Relaxed structures: Mo3Ga

The amount of Zn in Mo3Ga was varied, by putting it in place of one Ga atom in cells of 32 and 16 atoms. In each cell the atoms and the lattice relaxed.

Zn substituting for Ga in Mo3Ga (Pm-3n), 12.5% Zn, relaxed in r2SCAN (VASP):
{"group": "Im-3", "cell": {"a": 9.886}, "sites": [["Ga", "6b", 0, 0, 0.5], ["Ga", "8c", 0.25, 0.25, 0.25], ["Mo", "24g", 0, 0.1249, 0.2496], ["Mo", "24g", 0, 0.3749, 0.2499], ["Zn", "2a", 0, 0, 0]]}

Zn substituting for Ga in Mo3Ga (Pm-3n), 12.5% Zn, relaxed in PBE (VASP):
{"group": "Im-3", "cell": {"a": 9.932}, "sites": [["Ga", "6b", 0, 0, 0.5], ["Ga", "8c", 0.25, 0.25, 0.25], ["Mo", "24g", 0, 0.1249, 0.2496], ["Mo", "24g", 0, 0.3749, 0.2499], ["Zn", "2a", 0, 0, 0]]}

Zn substituting for Ga in Mo3Ga (Pm-3n), 25% Zn, relaxed in r2SCAN (VASP):
{"group": "Fm-3", "cell": {"a": 9.882}, "sites": [["Ga", "4b", 0, 0, 0.5], ["Ga", "8c", 0.25, 0.25, 0.25], ["Mo", "48h", 0, 0.2495, 0.1248], ["Zn", "4a", 0, 0, 0]]}

Zn substituting for Ga in Mo3Ga (Pm-3n), 25% Zn, relaxed in PBE (VASP):
{"group": "Fm-3", "cell": {"a": 9.929}, "sites": [["Ga", "4b", 0, 0, 0.5], ["Ga", "8c", 0.25, 0.25, 0.25], ["Mo", "48h", 0, 0.2495, 0.1249], ["Zn", "4a", 0, 0, 0]]}
